Tetragonal Au2ClI from first principles

Au2ClI was built from Cu2ClI (P4mm; itself made from CuI by substitution) by replacing Cu by Au.

VASP relaxed the cell in PBE+D3(BJ), with PBE PAW potentials (Cl, I, Au), a 520 eV cutoff, Gaussian smearing of 0.02 eV. A copy was also relaxed with the machine-learned potential MACE-MPA-0+D3(BJ) and r2SCAN+D4 (VASP).

Computing times, on virtual CPUs of a shared server
Method | k-points | One run
PBE+D3(BJ) (VASP) | 6×6×4 | not given
r2SCAN+D4 (VASP) | 6×6×4 | not given
PBEsol0 (PySCF) | 3×3×2 | 58 min on 1 CPU
MACE-MPA-0+D3(BJ) | n/a | under 1 s on 1 CPU
One run is the wall time to compute the 4-atom cell from scratch, at fixed geometry with those k-points, plus any analysis of its bands, orbitals and charges, which differs between methods.

A machine-learned potential finds that this structure, once disturbed, distorts and gains at least 194 meV per atom. Spin-orbit coupling is left out of the properties listed below, though the crystal holds I. The formation energy's elemental references include the I2 molecule. A review of the runs doubts the band gap from PBEsol0 (PySCF), as the run may have ended in a false, metastable or unconverged electronic or spin state.

Band gap (eV): PBE+D3(BJ) gives 0.00, r2SCAN+D4 gives 0.14
Formation energy (eV/atom): PBE+D3(BJ) gives 0.014, MACE-MPA-0+D3(BJ) gives −0.081, r2SCAN+D4 gives −0.023
Volume per atom (Å³): PBE+D3(BJ) gives 25.14, MACE-MPA-0+D3(BJ) gives 25.16, r2SCAN+D4 gives 26.08
Highest TO phonon at Γ (cm⁻¹): PBE+D3(BJ) gives 180, MACE-MPA-0+D3(BJ) gives 165

It has no band gap in PBE+D3(BJ).

At 0 K, PBE+D3(BJ) finds it unstable, with imaginary vibration at the zone centre (down to 96i cm⁻¹).

The crystal is tetragonal (P4mm). Its primitive cell in extended XYZ format, in Å:
4
Lattice="4.0688 0 0 0 4.0688 0 0 0 6.0733" pbc="T T T"
Cl 0 0 4.116
Au 2.034 0 6.055
Au 0 2.034 6.055
I 2.034 2.034 1.994